Relaxed structures: Na2PdC2

The amount of B in strained Na2PdC2 was varied, by putting it in place of one C atom in cells of 30, 15 and 10 atoms. In each cell the atoms and the lattice normal to the strained plane relaxed.

B substituting for C in Na2PdC2 (P-3m1), under -1.2% of biaxial strain in the (0001) plane (on the ordered crystal's own axes), 8.33% B, spin-polarized, relaxed in PBEsol (Quantum ESPRESSO):
{"group": "P31m", "cell": {"a": 7.63, "c": 10.517}, "sites": [["B", "1a", 0, 0, 0.3098], ["C", "1a", 0, 0, 0.1768], ["C", "1a", 0, 0, 0.6875], ["C", "1a", 0, 0, 0.8083], ["C", "2b", "1/3", "2/3", 0.191], ["C", "2b", "1/3", "2/3", 0.3117], ["C", "2b", "1/3", "2/3", 0.691], ["C", "2b", "1/3", "2/3", 0.8118], ["Na", "3c", 0, 0.3313, 0.1426], ["Na", "3c", 0, 0.3342, 0.6391], ["Na", "3c", 0, 0.6601, 0.3597], ["Na", "3c", 0, 0.6634, 0.8611], ["Pd", "1a", 0, 0, 0.4994], ["Pd", "1a", 0, 0, 0.9939], ["Pd", "2b", "1/3", "2/3", 0.0014], ["Pd", "2b", "1/3", "2/3", 0.5015]]}

B substituting for C in Na2PdC2 (P-3m1), under -1.2% of biaxial strain in the (0001) plane (on the ordered crystal's own axes), 16.7% B, spin-polarized, relaxed in PBEsol (Quantum ESPRESSO):
15
Lattice="2.2026 -3.815 5.2799 2.2026 3.815 5.2799 -4.4052 0 5.2799" pbc="T T T"
C 0 0 1.89
B 0 0 3.295
Pd 0 0 5.315
Na 0.03 -2.551 6.773
Na -2.224 1.249 6.773
Na 2.194 1.302 6.773
C 0 0 7.326
C 0 0 8.598
Na -2.18 -1.282 9.092
Na 2.2 -1.246 9.092
Na -0.021 2.529 9.092
Pd 0 0 10.57
C 0 0 12.535
C 0 0 13.809
Pd 0 0 15.787

B substituting for C in Na2PdC2 (P-3m1), under -1.2% of biaxial strain in the (0001) plane (on the ordered crystal's own axes), 25% B, relaxed in PBEsol (Quantum ESPRESSO):
10
Lattice="2.2026 3.815 0 -4.4052 0 0 0 0 10.6186" pbc="T T T"
Na -2.203 1.272 1.536
C 0 0 1.901
B 0 0 3.313
Na 0 2.543 3.87
Pd 0 0 5.332
Na -2.203 1.272 6.757
C 0 0 7.335
C 0 0 8.609
Na 0 2.543 9.163
Pd 0 0 10.587
